Crystal record: AgSmS2 (R-3m)

AgSmS2 was built from KSmS2 (R-3m) by replacing K by Ag.

How was it computed?
Structure relaxed by PBEsol in our DFT code. Also run on that structure: PBEsol+SOC (VASP).

Computing times, on virtual CPUs of a shared AMD EPYC server
Method | k-points | One run
PBEsol (our DFT code) | 10×10×10 | 2.1 min on 1 CPU
PBEsol+SOC (VASP) | 10×10×10 | not given
OFR2 (VASP) | 10×10×10 | not given
One run is the wall time to compute the 4-atom cell from scratch, at fixed geometry with those k-points, plus any analysis of its bands, orbitals and charges, which differs between methods.

The cell's proportions changed by 26% as it relaxed. A machine-learned potential finds that this structure, once disturbed, distorts and gains at least 53 meV per atom. The formation energy's elemental references include the S8 molecule. PBEsol: Without U the 4f levels lie too near the Fermi level. PBEsol+SOC: Without U the 4f levels lie too near the Fermi level; the spins' axis needn't be the easy one; such a functional's orbital moments tend to be too small, by 30 to 50% in metallic Fe and Co and several times over in CoO; the orbital moments and any gap depend on which of an open shell's states the run finds, which needn't be the lowest. The density of states is a broadened average over interpolated bands, and can be 20% or more from the value at the Fermi level itself. Bulk AgSmS2 was computed with parallel spins. At its relaxed geometry under PBEsol, the lower of two antiparallel starts ends within 15 meV per magnetic atom, so the true order is left open.

Where are the atoms?
The crystal is trigonal (R-3m). Its primitive cell in extended XYZ format, in Å:
4
Lattice="-4.085 0 0 2.0425 -3.5377 0 2.0425 1.1792 5.68" pbc="T T T"
S 0 0 4.294
S 0 -2.358 1.386
Ag 0 0 0
Sm 2.042 -1.179 2.84

What does the calculation predict?
Property | PBEsol | PBEsol+SOC
Formation energy (eV/atom) | −1.208 | n/a
Spin moment per atom (μB) | 1.25 | 1.24
Volume per atom (Å³) | 20.52 | n/a
Density of states at E_F (states/eV per atom) | 2.32 | 2.08

It has no band gap in PBEsol, and the states at the Fermi level are mainly Sm f. LDA+U in the program VASP disagrees on the density of states at E_F, giving 1.14 states/eV per atom. OFR2 in the program VASP disagrees on the density of states at E_F, giving 1.31 states/eV per atom. r2SCAN in our DFT code has no result, as it didn't converge within the allowed steps. The hybrid HSE06 in the program VASP has no result, as it failed a test of convergence.

What is known of its stability?
At 0 K, PBEsol finds no imaginary vibration at the zone centre, though the machine-learned potential PET-OMat-S finds it unstable, with imaginary vibration in a supercell of 32 atoms (down to 29i cm⁻¹).